Crystal record: Fe2CoMn (Cmcm)

This crystal was derived from Fe2CoPd (Cmcm; itself made from CoFe by substitution) by replacing Pd by Mn.

PBEsol: plane-wave DFT (VASP), gave the structure
PET-OMat-S: machine-learned potential, relaxed for itself

Computing times, on virtual CPUs of a shared server
Method | k-points | One run
PBEsol (VASP) | 8×8×9 | 2 min on 2 CPUs
PET-OMat-S | n/a | under 1 s on 1 CPU
One run is the wall time to compute the 8-atom cell from scratch, at fixed geometry with those k-points, plus any analysis of its bands, orbitals and charges, which differs between methods.

The density of states is a broadened average over interpolated bands, and can be 20% or more from the value at the Fermi level itself. The properties listed below are for a state with no moment on Co, Fe or Mn. The formation energy's elemental references include antiferromagnetic fcc Mn.

The crystal is orthorhombic (Cmcm). Its primitive cell in extended XYZ format, in Å:
8
Lattice="2.4389 -4.1984 0 2.4389 4.1984 0 0 0 3.8606" pbc="T T T"
Fe 3.655 -0.699 2.895
Fe 3.655 0.699 0.965
Fe 1.222 -0.699 2.895
Fe 1.222 0.699 0.965
Co 2.439 2.802 0.965
Co 2.439 -2.802 2.895
Mn 2.439 -1.387 0.965
Mn 2.439 1.387 2.895

At 0 K, PET-OMat-S finds no imaginary vibration in a supercell of 64 atoms.

Property | PBEsol | PET-OMat-S
Formation energy (eV/atom) | −0.052 | 0.014
Volume per atom (Å³) | 9.88 | 10.22
Bulk modulus (GPa) | n/a | 132
Density of states at E_F (states/eV per atom) | 1.02 | n/a

It has no band gap in PBEsol, and the states at the Fermi level are mainly Fe d and Mn d.